Relaxed structures: GeSb2SeTe3

Biaxial strain was applied to GeSb2SeTe3 in the (010) plane. Positive strain is tensile. Indices refer to the conventional cell of the ordered crystal (Cm). On the hexagonal axes of the simpler crystal in which Se and Te aren't told apart, (010) is of the type {11-20}. The atoms and the rest of the lattice relaxed, so that the only stress is the imposed one.

GeSb2SeTe3 (Cm), relaxed in rev-vdW-DF2 (VASP):
{"group": "Cm", "cell": {"a": 27.282, "b": 4.216, "c": 7.296, "beta": 94.62}, "sites": [["Ge", "2a", 0.35, 0, 0.7775], ["Ge", "2a", 0.3514, 0.5, 0.2978], ["Sb", "2a", 0.1446, 0.5, 0.2051], ["Sb", "2a", 0.1475, 0, 0.7173], ["Sb", "2a", 0.4951, 0, 0.4978], ["Sb", "2a", 0.497, 0.5, 0.0015], ["Se", "2a", 0.2006, 0, 0.0629], ["Se", "2a", 0.3057, 0, 0.4394], ["Te", "2a", 0.0687, 0.5, 0.8522], ["Te", "2a", 0.0705, 0, 0.3562], ["Te", "2a", 0.2102, 0.5, 0.5608], ["Te", "2a", 0.2983, 0.5, 0.9398], ["Te", "2a", 0.4298, 0, 0.1444], ["Te", "2a", 0.4305, 0.5, 0.6473]]}

GeSb2SeTe3 (Cm), relaxed in LDA (CP2K):
{"group": "Cm", "cell": {"a": 26.607, "b": 4.163, "c": 7.21, "beta": 94.7}, "sites": [["Ge", "2a", 0.3499, 0, 0.7768], ["Ge", "2a", 0.3514, 0.5, 0.3001], ["Sb", "2a", 0.1458, 0.5, 0.204], ["Sb", "2a", 0.1484, 0, 0.7173], ["Sb", "2a", 0.4945, 0, 0.497], ["Sb", "2a", 0.4962, 0.5, 0.0018], ["Se", "2a", 0.2028, 0, 0.0629], ["Se", "2a", 0.3052, 0, 0.44], ["Te", "2a", 0.0687, 0.5, 0.8523], ["Te", "2a", 0.0706, 0, 0.3559], ["Te", "2a", 0.212, 0.5, 0.5612], ["Te", "2a", 0.2979, 0.5, 0.9403], ["Te", "2a", 0.4277, 0, 0.144], ["Te", "2a", 0.4288, 0.5, 0.6466]]}

GeSb2SeTe3 (Cm), -1% biaxial strain in the (010) plane, relaxed in rev-vdW-DF2 (VASP):
{"group": "Cm", "cell": {"a": 27.01, "b": 4.241, "c": 7.223, "beta": 94.62}, "sites": [["Ge", "2a", 0.3495, 0, 0.775], ["Ge", "2a", 0.3513, 0.5, 0.2963], ["Sb", "2a", 0.1453, 0.5, 0.2077], ["Sb", "2a", 0.1482, 0, 0.7203], ["Sb", "2a", 0.4949, 0, 0.4969], ["Sb", "2a", 0.4969, 0.5, 0.0008], ["Se", "2a", 0.2021, 0, 0.0676], ["Se", "2a", 0.3048, 0, 0.436], ["Te", "2a", 0.0689, 0.5, 0.8526], ["Te", "2a", 0.0707, 0, 0.3574], ["Te", "2a", 0.2113, 0.5, 0.5636], ["Te", "2a", 0.2976, 0.5, 0.9387], ["Te", "2a", 0.4288, 0, 0.1417], ["Te", "2a", 0.4297, 0.5, 0.6453]]}

GeSb2SeTe3 (Cm), -1% biaxial strain in the (010) plane, relaxed in LDA (CP2K):
{"group": "Cm", "cell": {"a": 26.326, "b": 4.189, "c": 7.137, "beta": 94.67}, "sites": [["Ge", "2a", 0.3495, 0, 0.7747], ["Ge", "2a", 0.3512, 0.5, 0.2983], ["Sb", "2a", 0.1465, 0.5, 0.2062], ["Sb", "2a", 0.149, 0, 0.7199], ["Sb", "2a", 0.4943, 0, 0.4962], ["Sb", "2a", 0.4961, 0.5, 0.0009], ["Se", "2a", 0.2042, 0, 0.0673], ["Se", "2a", 0.3042, 0, 0.4367], ["Te", "2a", 0.0689, 0.5, 0.8528], ["Te", "2a", 0.0709, 0, 0.357], ["Te", "2a", 0.213, 0.5, 0.5635], ["Te", "2a", 0.2973, 0.5, 0.9396], ["Te", "2a", 0.4269, 0, 0.1418], ["Te", "2a", 0.428, 0.5, 0.645]]}

GeSb2SeTe3 (Cm), -2% biaxial strain in the (010) plane, relaxed in rev-vdW-DF2 (VASP):
{"group": "Cm", "cell": {"a": 26.737, "b": 4.267, "c": 7.15, "beta": 94.62}, "sites": [["Ge", "2a", 0.3492, 0, 0.7736], ["Ge", "2a", 0.3512, 0.5, 0.2955], ["Sb", "2a", 0.1459, 0.5, 0.2095], ["Sb", "2a", 0.1489, 0, 0.7227], ["Sb", "2a", 0.4946, 0, 0.4959], ["Sb", "2a", 0.4967, 0.5, 0], ["Se", "2a", 0.2034, 0, 0.0719], ["Se", "2a", 0.3039, 0, 0.4331], ["Te", "2a", 0.069, 0.5, 0.8528], ["Te", "2a", 0.0709, 0, 0.3585], ["Te", "2a", 0.2123, 0.5, 0.5659], ["Te", "2a", 0.2972, 0.5, 0.938], ["Te", "2a", 0.4279, 0, 0.1391], ["Te", "2a", 0.4289, 0.5, 0.6434]]}

GeSb2SeTe3 (Cm), -2% biaxial strain in the (010) plane, relaxed in LDA (CP2K):
{"group": "Cm", "cell": {"a": 26.06, "b": 4.217, "c": 7.065, "beta": 94.67}, "sites": [["Ge", "2a", 0.149, 0, 0.7027], ["Ge", "2a", 0.1507, 0.5, 0.227], ["Sb", "2a", 0.0041, 0, 0.9997], ["Sb", "2a", 0.0058, 0.5, 0.5046], ["Sb", "2a", 0.3505, 0.5, 0.2777], ["Sb", "2a", 0.3528, 0, 0.7921], ["Se", "2a", 0.1967, 0.5, 0.5663], ["Se", "2a", 0.2945, 0.5, 0.9285], ["Te", "2a", 0.0727, 0, 0.3568], ["Te", "2a", 0.074, 0.5, 0.8606], ["Te", "2a", 0.2032, 0, 0.061], ["Te", "2a", 0.2862, 0, 0.4342], ["Te", "2a", 0.4289, 0.5, 0.642], ["Te", "2a", 0.431, 0, 0.1468]]}

GeSb2SeTe3 (Cm), -3% biaxial strain in the (010) plane, relaxed in rev-vdW-DF2 (VASP):
{"group": "Cm", "cell": {"a": 26.464, "b": 4.297, "c": 7.077, "beta": 94.62}, "sites": [["Ge", "2a", 0.3492, 0, 0.7724], ["Ge", "2a", 0.351, 0.5, 0.2951], ["Sb", "2a", 0.1465, 0.5, 0.2107], ["Sb", "2a", 0.1493, 0, 0.7247], ["Sb", "2a", 0.4945, 0, 0.4952], ["Sb", "2a", 0.4964, 0.5, 0.9994], ["Se", "2a", 0.2045, 0, 0.0756], ["Se", "2a", 0.3032, 0, 0.4307], ["Te", "2a", 0.0691, 0.5, 0.8533], ["Te", "2a", 0.0712, 0, 0.3592], ["Te", "2a", 0.213, 0.5, 0.5681], ["Te", "2a", 0.2969, 0.5, 0.9374], ["Te", "2a", 0.427, 0, 0.1367], ["Te", "2a", 0.4282, 0.5, 0.6415]]}

GeSb2SeTe3 (Cm), -3% biaxial strain in the (010) plane, relaxed in LDA (CP2K):
{"group": "Cm", "cell": {"a": 25.795, "b": 4.249, "c": 6.993, "beta": 94.67}, "sites": [["Ge", "2a", 0.3492, 0, 0.7713], ["Ge", "2a", 0.3508, 0.5, 0.2963], ["Sb", "2a", 0.1476, 0.5, 0.2093], ["Sb", "2a", 0.15, 0, 0.7247], ["Sb", "2a", 0.4942, 0, 0.4946], ["Sb", "2a", 0.4958, 0.5, 0.9998], ["Se", "2a", 0.2066, 0, 0.0754], ["Se", "2a", 0.3025, 0, 0.4309], ["Te", "2a", 0.0691, 0.5, 0.8536], ["Te", "2a", 0.0714, 0, 0.3589], ["Te", "2a", 0.2144, 0.5, 0.5676], ["Te", "2a", 0.2965, 0.5, 0.9384], ["Te", "2a", 0.4252, 0, 0.1375], ["Te", "2a", 0.4267, 0.5, 0.6417]]}

GeSb2SeTe3 (Cm), -3% biaxial strain in the (010) plane, other dimensions held, relaxed in rev-vdW-DF2 (VASP):
{"group": "Cm", "cell": {"a": 26.464, "b": 4.216, "c": 7.077, "beta": 94.62}, "sites": [["Ge", "2a", 0.3492, 0, 0.7744], ["Ge", "2a", 0.3515, 0.5, 0.2957], ["Sb", "2a", 0.1466, 0.5, 0.2087], ["Sb", "2a", 0.1497, 0, 0.7218], ["Sb", "2a", 0.494, 0, 0.4958], ["Sb", "2a", 0.4964, 0.5, 0.0003], ["Se", "2a", 0.2052, 0, 0.0726], ["Se", "2a", 0.3032, 0, 0.4321], ["Te", "2a", 0.0692, 0.5, 0.8525], ["Te", "2a", 0.0711, 0, 0.3591], ["Te", "2a", 0.2139, 0.5, 0.5649], ["Te", "2a", 0.2964, 0.5, 0.9393], ["Te", "2a", 0.4263, 0, 0.1386], ["Te", "2a", 0.4274, 0.5, 0.6442]]}

GeSb2SeTe3 (Cm), -3% biaxial strain in the (010) plane, other dimensions held, relaxed in LDA (CP2K):
{"group": "Cm", "cell": {"a": 25.795, "b": 4.164, "c": 6.993, "beta": 94.67}, "sites": [["Ge", "2a", 0.3492, 0, 0.7735], ["Ge", "2a", 0.3512, 0.5, 0.2969], ["Sb", "2a", 0.1478, 0.5, 0.2075], ["Sb", "2a", 0.1502, 0, 0.7218], ["Sb", "2a", 0.4939, 0, 0.4952], ["Sb", "2a", 0.4956, 0.5, 0.0006], ["Se", "2a", 0.2072, 0, 0.0725], ["Se", "2a", 0.3025, 0, 0.4324], ["Te", "2a", 0.0691, 0.5, 0.853], ["Te", "2a", 0.0714, 0, 0.3586], ["Te", "2a", 0.2152, 0.5, 0.5649], ["Te", "2a", 0.2961, 0.5, 0.9401], ["Te", "2a", 0.4245, 0, 0.1391], ["Te", "2a", 0.426, 0.5, 0.6439]]}
